Relaxed structures: Cd3ZnS4

One point defect at a time was put into strained Cd3ZnS4: Cd vacancy (site 2 of 3); Cd vacancy (site 3 of 3); Zn interstitial. The perfect cell has 32 atoms. Its lattice was held, and the atoms relaxed.

A neutral Cd vacancy (site 2 of 3) in Cd3ZnS4 (P3m1), under -2.4% of biaxial strain in the (0001) plane (on the ordered crystal's own axes), 32-atom cell, relaxed in LDA (VASP):
{"group": "P3m1", "cell": {"a": 7.749, "c": 13.489}, "sites": [["Cd", "1a", 0, 0, 0.5043], ["Cd", "1a", 0, 0, 0.9898], ["Cd", "3d", 0.1724, 0.3448, 0.2505], ["Cd", "3d", 0.5015, 0.003, 0.494], ["Cd", "3d", 0.5081, 0.0162, 0.9891], ["S", "1a", 0, 0, 0.3204], ["S", "1a", 0, 0, 0.8026], ["S", "1c", "2/3", "1/3", 0.079], ["S", "1c", "2/3", "1/3", 0.5786], ["S", "3d", 0.1685, 0.337, 0.064], ["S", "3d", 0.1691, 0.3383, 0.5769], ["S", "3d", 0.5001, 0.0003, 0.8028], ["S", "3d", 0.5178, 0.0357, 0.313], ["Zn", "1c", "2/3", "1/3", 0.7484], ["Zn", "3d", 0.1671, 0.3342, 0.7483]]}

A neutral Cd vacancy (site 3 of 3) in Cd3ZnS4 (P3m1), under -2.4% of biaxial strain in the (0001) plane (on the ordered crystal's own axes), 32-atom cell, relaxed in LDA (VASP):
{"group": "P3m1", "cell": {"a": 7.749, "c": 13.489}, "sites": [["Cd", "1a", 0, 0, 0.9849], ["Cd", "1c", "2/3", "1/3", 0.2488], ["Cd", "3d", 0.0005, 0.5002, 0.984], ["Cd", "3d", 0.012, 0.506, 0.5093], ["Cd", "3d", 0.1586, 0.3172, 0.2485], ["S", "1a", 0, 0, 0.3381], ["S", "1a", 0, 0, 0.8017], ["S", "1c", "2/3", "1/3", 0.0633], ["S", "1c", "2/3", "1/3", 0.5769], ["S", "3d", 0.0019, 0.5009, 0.7989], ["S", "3d", 0.0036, 0.5018, 0.3229], ["S", "3d", 0.1496, 0.2992, 0.5724], ["S", "3d", 0.1668, 0.3336, 0.0634], ["Zn", "1c", "2/3", "1/3", 0.7471], ["Zn", "3d", 0.1654, 0.3307, 0.7405]]}

A neutral Zn interstitial in Cd3ZnS4 (P3m1), under -2.4% of biaxial strain in the (0001) plane (on the ordered crystal's own axes), 32-atom cell, relaxed in LDA (VASP):
{"group": "P3m1", "cell": {"a": 7.749, "c": 13.489}, "sites": [["Cd", "1b", "1/3", "2/3", 0.2461], ["Cd", "1c", "2/3", "1/3", 0.5103], ["Cd", "1c", "2/3", "1/3", 0.9861], ["Cd", "3d", 0.1638, 0.3276, 0.5006], ["Cd", "3d", 0.1662, 0.3323, 0.991], ["Cd", "3d", 0.34, 0.17, 0.2483], ["S", "1b", "1/3", "2/3", 0.0628], ["S", "1b", "1/3", "2/3", 0.566], ["S", "1c", "2/3", "1/3", 0.3293], ["S", "1c", "2/3", "1/3", 0.8023], ["S", "3d", 0.1661, 0.3322, 0.3195], ["S", "3d", 0.174, 0.348, 0.7975], ["S", "3d", 0.3303, 0.1652, 0.5805], ["S", "3d", 0.3404, 0.1702, 0.0676], ["Zn", "1a", 0, 0, 0.8821], ["Zn", "1b", "1/3", "2/3", 0.7317], ["Zn", "3d", 0.3349, 0.1674, 0.7484]]}
